Orthorhombic Nb6Mo3W from first principles

Nb6Mo3W was built from Nb3Mo2 (I4/mmm) by replacing 25% of the Mo by W in an ordered pattern.

The geometry is from r2SCAN (500 eV cutoff) under symmetry constraints. Values from the hybrid HSE06, PBEsol and the machine-learned potential PET-OMAD-S follow a separate relaxation.

Computing times, on virtual CPUs of a shared AMD EPYC server
Method | k-points | One run
r2SCAN | 7×7×7 | 2 min on 1 CPU
PBEsol | 7×7×7 | 61 s on 1 CPU
HSE06 | 7×7×7 | 1.8 min on 8 CPUs
PET-OMAD-S | n/a | under 1 s on 1 CPU
One run is the wall time to compute the 10-atom cell from scratch, at fixed geometry with those k-points, plus any analysis of its bands, orbitals and charges, which differs between methods.

HSE06 tends to make a metal's bands too wide and its moments too large, so a GGA is often nearer to measurement. The density of states is a broadened average over interpolated bands, and can be 20% or more from the value at the Fermi level itself.

The crystal is orthorhombic (Amm2). Its primitive cell in POSCAR format:
Nb6Mo3W
1.0
-3.2287 3.2287 0
-3.2334 -3.2334 0
1.6167 1.6167 8.1242
Nb W Mo
6 1 3
Direct
0 0.0004 0.0007
0.5 0.5002 0.0004
0 0.1964 0.3928
0.5 0.6956 0.3912
0.5 0.3038 0.6077
0 0.8037 0.6073
0 0.4002 0.8004
0.5 0.8999 0.7999
0.5 0.1002 0.2004
0 0.5996 0.1992

Property | r2SCAN | HSE06 | PBEsol | PET-OMAD-S
Formation energy (eV/atom) | −0.098 | −0.105 | −0.097 | −0.086
Volume per atom (Å³) | 16.96 | 16.76 | 16.56 | 16.60
Bulk modulus (GPa) | n/a | n/a | 224 | 190
Density of states within 0.4 eV of E_F (states/eV per atom) | 0.84 | 0.72 | 0.83 | n/a
Shear modulus (GPa) | n/a | n/a | 76 | 55
Debye temperature from elasticity (K) | n/a | n/a | 356 | 303

It has no band gap in r2SCAN, and the states at the Fermi level are mainly Nb d and Mo d. It has none in HSE06 either.

At 0 K, r2SCAN finds no imaginary vibration at the zone centre.